Relaxed structures: C6H14N2

Biaxial strain was applied to C6H14N2 in the (001) plane. Positive strain is tensile. The atoms and the rest of the lattice relaxed, so that the only stress is the imposed one.

C6H14N2 (P21/c), relaxed in HSE06+D3 (VASP):
{"group": "P2_1/c", "cell": {"a": 5.736, "b": 10.789, "c": 5.474, "beta": 98.66}, "sites": [["C", "4e", 0.0632, 0.6125, 0.3983], ["C", "4e", 0.2108, 0.5536, 0.62], ["C", "4e", 0.3228, 0.1369, 0.3279], ["H", "4e", 0.0804, 0.7133, 0.4104], ["H", "4e", 0.1312, 0.5829, 0.229], ["H", "4e", 0.1581, 0.593, 0.79], ["H", "4e", 0.2742, 0.1032, 0.5037], ["H", "4e", 0.2986, 0.2373, 0.3229], ["H", "4e", 0.3966, 0.5766, 0.621], ["H", "4e", 0.4908, 0.6166, 0.1708], ["N", "4e", 0.1836, 0.08, 0.1155]]}

C6H14N2 (P21/c), relaxed in rVV10 (our DFT code):
{"group": "P2_1/c", "cell": {"a": 5.68, "b": 10.73, "c": 5.469, "beta": 98.48}, "sites": [["C", "4e", 0.0647, 0.6145, 0.398], ["C", "4e", 0.2156, 0.5544, 0.6203], ["C", "4e", 0.3279, 0.1393, 0.3313], ["H", "4e", 0.0822, 0.7166, 0.4098], ["H", "4e", 0.1319, 0.5843, 0.2262], ["H", "4e", 0.1621, 0.5933, 0.7928], ["H", "4e", 0.2754, 0.1041, 0.5067], ["H", "4e", 0.3027, 0.2409, 0.3271], ["H", "4e", 0.4046, 0.5774, 0.6208], ["H", "4e", 0.4824, 0.6184, 0.1659], ["N", "4e", 0.1878, 0.0818, 0.1142]]}

C6H14N2 (P21/c), relaxed in r2SCAN+D3(BJ) (our DFT code):
{"group": "P2_1/c", "cell": {"a": 5.722, "b": 10.807, "c": 5.421, "beta": 98.33}, "sites": [["C", "4e", 0.0609, 0.6132, 0.3982], ["C", "4e", 0.2127, 0.5534, 0.6176], ["C", "4e", 0.3274, 0.1374, 0.3238], ["H", "4e", 0.0781, 0.7138, 0.4108], ["H", "4e", 0.1239, 0.5838, 0.2238], ["H", "4e", 0.1612, 0.5903, 0.7922], ["H", "4e", 0.2769, 0.1033, 0.5008], ["H", "4e", 0.3035, 0.2376, 0.3189], ["H", "4e", 0.3984, 0.5768, 0.6158], ["H", "4e", 0.4863, 0.6162, 0.1759], ["N", "4e", 0.1869, 0.0807, 0.1088]]}

C6H14N2 (P21/c), relaxed in r2SCAN+D3(BJ)-ATM (our DFT code):
{"group": "P2_1/c", "cell": {"a": 5.741, "b": 10.848, "c": 5.463, "beta": 98.46}, "sites": [["C", "4e", 0.0619, 0.6126, 0.399], ["C", "4e", 0.2117, 0.5531, 0.6184], ["C", "4e", 0.3243, 0.1369, 0.3248], ["H", "4e", 0.0793, 0.7128, 0.4113], ["H", "4e", 0.126, 0.5829, 0.227], ["H", "4e", 0.1593, 0.5903, 0.7909], ["H", "4e", 0.2728, 0.1029, 0.4997], ["H", "4e", 0.3005, 0.2367, 0.3198], ["H", "4e", 0.3971, 0.5762, 0.6182], ["H", "4e", 0.4898, 0.6157, 0.1732], ["N", "4e", 0.1855, 0.0805, 0.1102]]}

C6H14N2 (P21/c), +0.75% biaxial strain in the (001) plane, relaxed in HSE06+D3 (VASP):
{"group": "P2_1/c", "cell": {"a": 5.773, "b": 10.876, "c": 5.447, "beta": 98.64}, "sites": [["C", "4e", 0.0623, 0.6117, 0.3978], ["C", "4e", 0.2094, 0.5533, 0.6202], ["C", "4e", 0.322, 0.1359, 0.3285], ["H", "4e", 0.0791, 0.7117, 0.41], ["H", "4e", 0.1297, 0.5825, 0.2275], ["H", "4e", 0.1573, 0.5923, 0.7913], ["H", "4e", 0.2743, 0.1026, 0.5056], ["H", "4e", 0.2981, 0.2354, 0.3231], ["H", "4e", 0.3939, 0.5763, 0.6209], ["H", "4e", 0.4929, 0.6156, 0.1711], ["N", "4e", 0.1828, 0.0793, 0.1155]]}

C6H14N2 (P21/c), +0.75% biaxial strain in the (001) plane, relaxed in rVV10 (our DFT code):
{"group": "P2_1/c", "cell": {"a": 5.722, "b": 10.808, "c": 5.407, "beta": 98.48}, "sites": [["C", "4e", 0.0635, 0.6139, 0.3968], ["C", "4e", 0.2147, 0.5537, 0.6201], ["C", "4e", 0.3282, 0.1391, 0.3307], ["H", "4e", 0.0812, 0.7152, 0.4094], ["H", "4e", 0.1287, 0.5841, 0.2218], ["H", "4e", 0.163, 0.5921, 0.7955], ["H", "4e", 0.2785, 0.1046, 0.5096], ["H", "4e", 0.3026, 0.2399, 0.3257], ["H", "4e", 0.4022, 0.5765, 0.6193], ["H", "4e", 0.4838, 0.6186, 0.169], ["N", "4e", 0.187, 0.0815, 0.1131]]}

C6H14N2 (P21/c), +0.75% biaxial strain in the (001) plane, relaxed in r2SCAN+D3(BJ) (our DFT code):
{"group": "P2_1/c", "cell": {"a": 5.749, "b": 10.877, "c": 5.396, "beta": 98.48}, "sites": [["C", "4e", 0.0612, 0.6124, 0.3976], ["C", "4e", 0.2123, 0.5527, 0.6183], ["C", "4e", 0.3257, 0.1371, 0.3256], ["H", "4e", 0.0789, 0.7124, 0.4104], ["H", "4e", 0.1236, 0.583, 0.2225], ["H", "4e", 0.1615, 0.5897, 0.7936], ["H", "4e", 0.2762, 0.1032, 0.5035], ["H", "4e", 0.3014, 0.2366, 0.3204], ["H", "4e", 0.3972, 0.5756, 0.6167], ["H", "4e", 0.4887, 0.6163, 0.1741], ["N", "4e", 0.1856, 0.0805, 0.1096]]}

C6H14N2 (P21/c), +0.75% biaxial strain in the (001) plane, relaxed in r2SCAN+D3(BJ)-ATM (our DFT code):
{"group": "P2_1/c", "cell": {"a": 5.779, "b": 10.924, "c": 5.432, "beta": 98.55}, "sites": [["C", "4e", 0.0614, 0.6119, 0.3983], ["C", "4e", 0.211, 0.5525, 0.6185], ["C", "4e", 0.3235, 0.1365, 0.325], ["H", "4e", 0.079, 0.7114, 0.411], ["H", "4e", 0.1242, 0.5825, 0.2249], ["H", "4e", 0.1598, 0.5895, 0.7923], ["H", "4e", 0.2736, 0.103, 0.5016], ["H", "4e", 0.2997, 0.2356, 0.3194], ["H", "4e", 0.3952, 0.5752, 0.6178], ["H", "4e", 0.4919, 0.6155, 0.174], ["N", "4e", 0.1844, 0.0801, 0.11]]}

C6H14N2 (P21/c), +1.5% biaxial strain in the (001) plane, relaxed in HSE06+D3 (VASP):
{"group": "P2_1/c", "cell": {"a": 5.816, "b": 10.957, "c": 5.409, "beta": 98.72}, "sites": [["C", "4e", 0.0615, 0.611, 0.3971], ["C", "4e", 0.2085, 0.5528, 0.6204], ["C", "4e", 0.3213, 0.1355, 0.3283], ["H", "4e", 0.0784, 0.7103, 0.4097], ["H", "4e", 0.1275, 0.5822, 0.225], ["H", "4e", 0.1579, 0.5913, 0.7931], ["H", "4e", 0.2754, 0.1028, 0.5076], ["H", "4e", 0.2974, 0.2343, 0.3222], ["H", "4e", 0.3917, 0.5754, 0.6203], ["H", "4e", 0.4951, 0.6155, 0.1724], ["N", "4e", 0.1818, 0.0789, 0.115]]}

C6H14N2 (P21/c), +1.5% biaxial strain in the (001) plane, relaxed in rVV10 (our DFT code):
{"group": "P2_1/c", "cell": {"a": 5.765, "b": 10.888, "c": 5.367, "beta": 98.54}, "sites": [["C", "4e", 0.0623, 0.6133, 0.3962], ["C", "4e", 0.2139, 0.5532, 0.6198], ["C", "4e", 0.3281, 0.1386, 0.33], ["H", "4e", 0.0799, 0.7138, 0.4099], ["H", "4e", 0.1257, 0.5843, 0.219], ["H", "4e", 0.164, 0.591, 0.7974], ["H", "4e", 0.2806, 0.1046, 0.5112], ["H", "4e", 0.3025, 0.2387, 0.3245], ["H", "4e", 0.3998, 0.5757, 0.6178], ["H", "4e", 0.4855, 0.6183, 0.1714], ["N", "4e", 0.1862, 0.0811, 0.1121]]}

C6H14N2 (P21/c), +1.5% biaxial strain in the (001) plane, relaxed in r2SCAN+D3(BJ) (our DFT code):
{"group": "P2_1/c", "cell": {"a": 5.792, "b": 10.958, "c": 5.367, "beta": 98.58}, "sites": [["C", "4e", 0.0598, 0.6118, 0.3972], ["C", "4e", 0.2112, 0.5523, 0.6181], ["C", "4e", 0.3257, 0.1363, 0.3248], ["H", "4e", 0.0773, 0.711, 0.4107], ["H", "4e", 0.1207, 0.583, 0.2205], ["H", "4e", 0.162, 0.5887, 0.7951], ["H", "4e", 0.2778, 0.1032, 0.5045], ["H", "4e", 0.302, 0.2351, 0.3189], ["H", "4e", 0.3946, 0.5752, 0.6155], ["H", "4e", 0.4903, 0.6154, 0.176], ["N", "4e", 0.185, 0.0799, 0.1087]]}

C6H14N2 (P21/c), +1.5% biaxial strain in the (001) plane, relaxed in r2SCAN+D3(BJ)-ATM (our DFT code):
{"group": "P2_1/c", "cell": {"a": 5.821, "b": 11.005, "c": 5.402, "beta": 98.61}, "sites": [["C", "4e", 0.0599, 0.6113, 0.3979], ["C", "4e", 0.2099, 0.5521, 0.6182], ["C", "4e", 0.3235, 0.1357, 0.324], ["H", "4e", 0.0772, 0.7101, 0.4113], ["H", "4e", 0.1212, 0.5825, 0.2228], ["H", "4e", 0.1604, 0.5885, 0.7936], ["H", "4e", 0.2752, 0.1029, 0.5024], ["H", "4e", 0.3003, 0.2341, 0.3177], ["H", "4e", 0.3925, 0.5748, 0.6163], ["H", "4e", 0.4934, 0.6147, 0.1761], ["N", "4e", 0.1838, 0.0796, 0.1089]]}

C6H14N2 (P21/c), +2.25% biaxial strain in the (001) plane, relaxed in HSE06+D3 (VASP):
{"group": "P2_1/c", "cell": {"a": 5.858, "b": 11.038, "c": 5.374, "beta": 98.69}, "sites": [["C", "4e", 0.0591, 0.6108, 0.3971], ["C", "4e", 0.207, 0.5527, 0.6201], ["C", "4e", 0.3225, 0.1345, 0.3264], ["H", "4e", 0.0748, 0.7094, 0.411], ["H", "4e", 0.1237, 0.5831, 0.2227], ["H", "4e", 0.1577, 0.5904, 0.795], ["H", "4e", 0.2777, 0.103, 0.5079], ["H", "4e", 0.3003, 0.2326, 0.3186], ["H", "4e", 0.3884, 0.5757, 0.6187], ["H", "4e", 0.4958, 0.6136, 0.1756], ["N", "4e", 0.1818, 0.078, 0.1135]]}

C6H14N2 (P21/c), +2.25% biaxial strain in the (001) plane, relaxed in rVV10 (our DFT code):
{"group": "P2_1/c", "cell": {"a": 5.807, "b": 10.969, "c": 5.34, "beta": 98.69}, "sites": [["C", "4e", 0.0598, 0.6131, 0.3967], ["C", "4e", 0.2128, 0.553, 0.6197], ["C", "4e", 0.3299, 0.1379, 0.3272], ["H", "4e", 0.0765, 0.7129, 0.4117], ["H", "4e", 0.1211, 0.5851, 0.2174], ["H", "4e", 0.1647, 0.5896, 0.7994], ["H", "4e", 0.2844, 0.105, 0.5106], ["H", "4e", 0.3053, 0.2373, 0.3201], ["H", "4e", 0.3969, 0.5759, 0.6165], ["H", "4e", 0.4855, 0.6172, 0.1757], ["N", "4e", 0.1865, 0.0804, 0.1099]]}

C6H14N2 (P21/c), +2.25% biaxial strain in the (001) plane, relaxed in r2SCAN+D3(BJ) (our DFT code):
{"group": "P2_1/c", "cell": {"a": 5.835, "b": 11.039, "c": 5.349, "beta": 98.68}, "sites": [["C", "4e", 0.0575, 0.6116, 0.3978], ["C", "4e", 0.2097, 0.5523, 0.6181], ["C", "4e", 0.327, 0.1354, 0.3224], ["H", "4e", 0.0738, 0.7101, 0.4126], ["H", "4e", 0.1171, 0.5838, 0.2196], ["H", "4e", 0.1616, 0.5877, 0.7965], ["H", "4e", 0.2803, 0.1034, 0.5038], ["H", "4e", 0.3047, 0.2335, 0.3149], ["H", "4e", 0.3914, 0.5756, 0.6149], ["H", "4e", 0.4909, 0.6138, 0.1794], ["N", "4e", 0.1851, 0.0791, 0.1071]]}

C6H14N2 (P21/c), +2.25% biaxial strain in the (001) plane, relaxed in r2SCAN+D3(BJ)-ATM (our DFT code):
{"group": "P2_1/c", "cell": {"a": 5.864, "b": 11.087, "c": 5.378, "beta": 98.69}, "sites": [["C", "4e", 0.0579, 0.611, 0.3983], ["C", "4e", 0.2084, 0.552, 0.6184], ["C", "4e", 0.3241, 0.1348, 0.3225], ["H", "4e", 0.0742, 0.7091, 0.4127], ["H", "4e", 0.1181, 0.5831, 0.2216], ["H", "4e", 0.1598, 0.5875, 0.7953], ["H", "4e", 0.277, 0.103, 0.5027], ["H", "4e", 0.3022, 0.2325, 0.3148], ["H", "4e", 0.3894, 0.5751, 0.616], ["H", "4e", 0.4945, 0.6132, 0.1785], ["N", "4e", 0.1836, 0.0788, 0.1077]]}

C6H14N2 (P21/c), +2.25% biaxial strain in the (001) plane, other dimensions held, relaxed in HSE06+D3 (VASP):
{"group": "P2_1/c", "cell": {"a": 5.859, "b": 11.038, "c": 5.475, "beta": 98.8}, "sites": [["C", "4e", 0.0616, 0.6102, 0.3985], ["C", "4e", 0.2071, 0.5522, 0.6198], ["C", "4e", 0.3187, 0.135, 0.3249], ["H", "4e", 0.0785, 0.7087, 0.411], ["H", "4e", 0.1274, 0.5815, 0.2287], ["H", "4e", 0.1566, 0.5906, 0.7903], ["H", "4e", 0.2734, 0.1029, 0.5023], ["H", "4e", 0.295, 0.2331, 0.3179], ["H", "4e", 0.389, 0.5745, 0.6204], ["H", "4e", 0.4989, 0.6151, 0.1756], ["N", "4e", 0.1801, 0.0784, 0.1143]]}

C6H14N2 (P21/c), +2.25% biaxial strain in the (001) plane, other dimensions held, relaxed in rVV10 (our DFT code):
{"group": "P2_1/c", "cell": {"a": 5.807, "b": 10.969, "c": 5.473, "beta": 98.7}, "sites": [["C", "4e", 0.0644, 0.6118, 0.3973], ["C", "4e", 0.2122, 0.5525, 0.6197], ["C", "4e", 0.3223, 0.1377, 0.3292], ["H", "4e", 0.0828, 0.7116, 0.4092], ["H", "4e", 0.1291, 0.5819, 0.2253], ["H", "4e", 0.1614, 0.5911, 0.7922], ["H", "4e", 0.2738, 0.1037, 0.5061], ["H", "4e", 0.2969, 0.237, 0.3238], ["H", "4e", 0.3974, 0.5741, 0.6197], ["H", "4e", 0.4922, 0.6175, 0.1701], ["N", "4e", 0.1831, 0.0807, 0.1138]]}

C6H14N2 (P21/c), +2.25% biaxial strain in the (001) plane, other dimensions held, relaxed in r2SCAN+D3(BJ) (our DFT code):
{"group": "P2_1/c", "cell": {"a": 5.835, "b": 11.039, "c": 5.441, "beta": 98.67}, "sites": [["C", "4e", 0.0608, 0.6109, 0.3991], ["C", "4e", 0.2096, 0.5515, 0.6181], ["C", "4e", 0.3218, 0.1361, 0.3218], ["H", "4e", 0.0788, 0.7093, 0.4128], ["H", "4e", 0.1222, 0.5822, 0.2254], ["H", "4e", 0.1602, 0.5878, 0.7922], ["H", "4e", 0.2741, 0.1034, 0.4991], ["H", "4e", 0.2979, 0.2342, 0.3152], ["H", "4e", 0.3921, 0.5738, 0.6169], ["H", "4e", 0.4953, 0.6155, 0.1783], ["N", "4e", 0.1827, 0.0797, 0.1085]]}

C6H14N2 (P21/c), +2.25% biaxial strain in the (001) plane, other dimensions held, relaxed in r2SCAN+D3(BJ)-ATM (our DFT code):
{"group": "P2_1/c", "cell": {"a": 5.865, "b": 11.087, "c": 5.474, "beta": 98.73}, "sites": [["C", "4e", 0.0603, 0.6105, 0.3997], ["C", "4e", 0.2083, 0.5515, 0.618], ["C", "4e", 0.3205, 0.1353, 0.3207], ["H", "4e", 0.0778, 0.7085, 0.4134], ["H", "4e", 0.1219, 0.5819, 0.2274], ["H", "4e", 0.1587, 0.5876, 0.7908], ["H", "4e", 0.2726, 0.1029, 0.4969], ["H", "4e", 0.2974, 0.233, 0.3137], ["H", "4e", 0.3899, 0.5738, 0.6172], ["H", "4e", 0.4976, 0.6144, 0.1789], ["N", "4e", 0.1819, 0.0792, 0.1084]]}
